Computed properties of HgPbZn8Se6Te4 (C2)

HgPbZn8Se6Te4 was modelled from CdZn4Se3Te2 (Imm2; itself made from CdZn4Se5 by substitution) by replacing 50% of the Cd by Hg in an ordered pattern, then replacing Cd by Pb.

Structure relaxed by HSE06 in the program VASP. Relaxed separately: r2SCAN (VASP) and the machine-learned potential PET-OMat-S.

Computing times, on virtual CPUs of a shared Intel Xeon server
Method | k-points | One run
HSE06 (VASP) | 2×2×2 | 9.1 min on 16 CPUs
r2SCAN (VASP) | 4×4×4 | 3.5 min on 16 CPUs
r2SCANh (VASP) | 2×2×2 | 6.8 min on 16 CPUs
PET-OMat-S | n/a | under 1 s on 1 CPU
One run is the wall time to compute the 20-atom cell from scratch, at fixed geometry with those k-points, plus any analysis of its bands, orbitals and charges, which differs between methods. Semilocal runs correct the energies, forces and stresses of HSE06 (VASP) for a coarse k-mesh, and a single run's time leaves them out.

Spin-orbit coupling is left out of the properties listed below, though the crystal holds Hg, Pb and Te. The HSE06 k-mesh is coarse, which can put its gap about 0.1 eV off.

data_HgPbZn8Se6Te4
_symmetry_space_group_name_H-M 'C2'
_symmetry_Int_Tables_number 5
_cell_length_a 5.983
_cell_length_b 30.596
_cell_length_c 5.98
_cell_angle_alpha 90
_cell_angle_beta 91.03
_cell_angle_gamma 90
loop_
_atom_site_label
_atom_site_fract_x
_atom_site_fract_y
_atom_site_fract_z
Zn1 0 0.6147 0.5
Zn2 0 0.1149 0
Zn3 0 0.7026 0
Zn4 0 0.2033 0.5
Zn5 0 0.7897 0.5
Zn6 0 0.2922 0
Zn7 0 0.8936 0
Zn8 0 0.3937 0.5
Se1 0.251 0.7472 0.2477
Se2 0.2761 0.9375 0.2238
Se3 0.2487 0.1594 0.2521
Hg1 0 0.5009 0
Pb1 0 0.9927 0.5
Te1 0.2543 0.3427 0.2546
Te2 0.2467 0.564 0.2463

Method | Band gap (eV) | Formation energy (eV/atom) | Volume per atom (Å³) | Harmonic-mean electron mass (m_e)
HSE06 | 1.22 | −0.629 | 27.36 | n/a
r2SCAN | 0.84 | −0.599 | 27.05 | 0.191
PET-OMat-S | n/a | −0.502 | 28.08 | n/a

In HSE06 the gap is indirect; the valence edge is mainly Se p and Te p. Local-orbital LDA in the program GPAW disagrees on the band gap, giving 0.43 eV. SOGGA typically makes a semiconductor's gap 1.2 eV too narrow. SOGGA in the program VASP disagrees on the band gap, giving 0.52 eV.

At 0 K, PET-OMat-S finds it unstable against strain.